Relaxed structures: LiSbTe2

The Li and Sb atoms of LiSbTe2 were arranged in different patterns on the sites that they share. All patterns used one cell of 16 atoms with 8 of these sites, and the atoms and the lattice relaxed.

LiSbTe2 (P4/mmm), relaxed in PBEsol (VASP):
{"group": "P4/mmm", "cell": {"a": 4.291, "c": 5.938}, "sites": [["Li", "1a", 0, 0, 0], ["Sb", "1d", 0.5, 0.5, 0.5], ["Te", "1b", 0, 0, 0.5], ["Te", "1c", 0.5, 0.5, 0]]}
